Computed properties of ZnFeNiO4 (Imma)

The starting structure is that of GeFe2O4 (Fd-3m), with half of the Fe replaced by Ni and Ge replaced by Zn in one ordered arrangement.

How was it computed?
The DFT code relaxed the cell in PBE, with the DFT code's soft PAW datasets, plane waves to 420 eV, Gaussian smearing of 0.1 eV. That geometry also served for r2SCAN. A copy was also relaxed with the machine-learned potential CHGNet 0.3.0.

Computing times, on virtual CPUs of a shared Intel Xeon (Granite Rapids) server
Method | k-points | One run
PBE | 8×8×8 | 2.5 min on 4 CPUs
r2SCAN | 8×8×8 | 2.6 min on 8 CPUs
HSEsol | 4×4×4 | 3.2 min on 8 CPUs
CHGNet 0.3.0 | n/a | under 1 s on 1 CPU
One run is the wall time to compute the 14-atom cell from scratch, at fixed geometry with those k-points, plus any analysis of its bands, orbitals and charges, which differs between methods.

PBE often misses the gap of magnetic compounds like this one. Bulk ZnFeNiO4 was computed with one antiparallel order, which can lower its symmetry. At its relaxed geometry under PBE, the parallel order ends about 95 meV per magnetic atom higher, and no other order was tried. The k-mesh alone can make changes of about 3% in the density of states, so its trend here is hardly resolved.

What does the calculation predict?
Property | Method and value
Formation energy (eV/atom) | PBE gives −1.164
Spin moment per atom (μB) | PBE gives 0.00, r2SCAN gives 0.17
Volume per atom (Å³) | PBE gives 10.10, CHGNet 0.3.0 gives 10.69
Bulk modulus (GPa) | CHGNet 0.3.0 gives 97

It has no band gap in PBE, and the states at the Fermi level are mainly Fe d.

What is known of its stability?
At 0 K, CHGNet 0.3.0 finds no imaginary vibration at the zone centre.

Where are the atoms?
The crystal is orthorhombic (Imma). Its primitive cell in extended XYZ format, in Å:
14
Lattice="2.9131 4.1802 -2.9019 -2.9131 4.1802 2.9019 2.9131 -4.1802 2.9019" pbc="T T T"
O 0.133 1.879 2.902
O 0.133 2.301 0
O 1.457 4.175 -1.265
O 1.457 4.175 1.265
O 1.457 0.005 4.167
O 1.457 0.005 1.637
O 2.781 2.301 0
O 2.781 1.879 2.902
Fe 0 0 2.902
Fe 0 4.18 0
Ni 1.457 2.09 1.451
Ni 1.457 2.09 -1.451
Zn -1.457 3.058 2.902
Zn 4.37 1.122 0